Computed properties of CdSn5O6 (Pm)

The starting structure is that of SnO (P4/nmm), with 1/6 of the Sn replaced by Cd in one ordered arrangement.

Structure relaxed by PBE+D3(BJ) in the program GPAW.

Computing times, on virtual CPUs of a shared server
Method | k-points | One run
PBE+D3(BJ) (GPAW) | 5×8×3 | 4.3 min on 8 CPUs
One run is the wall time to compute the 12-atom cell from scratch, at fixed geometry with those k-points, plus any analysis of its bands, orbitals and charges, which differs between methods.

The density of states is a broadened average over interpolated bands, and can be 20% or more from the value at the Fermi level itself.

The crystal is monoclinic (Pm). Its primitive cell in POSCAR format:
CdSn5O6
1.0
6.0112 0 -0.0973
0 3.873 0
-0.9559 0 8.849
O Cd Sn
6 1 5
Direct
0.1723 0.5 0.8415
0.987 0 0.9876
0.4909 0.5 0.5099
0.3233 0 0.6752
0.8551 0.5 0.1574
0.6803 0 0.3335
0.5143 0.5 0.2549
0.3234 0 0.9185
0.6613 0 0.5774
0.8303 0.5 0.913
0.9938 0 0.2416
0.1679 0.5 0.5895

Formation energy (eV/atom): PBE+D3(BJ) gives −1.251
Volume per atom (Å³): PBE+D3(BJ) gives 17.14
Density of states within 0.4 eV of E_F (states/eV per atom): PBE+D3(BJ) gives 0.10

It has no band gap in PBE+D3(BJ).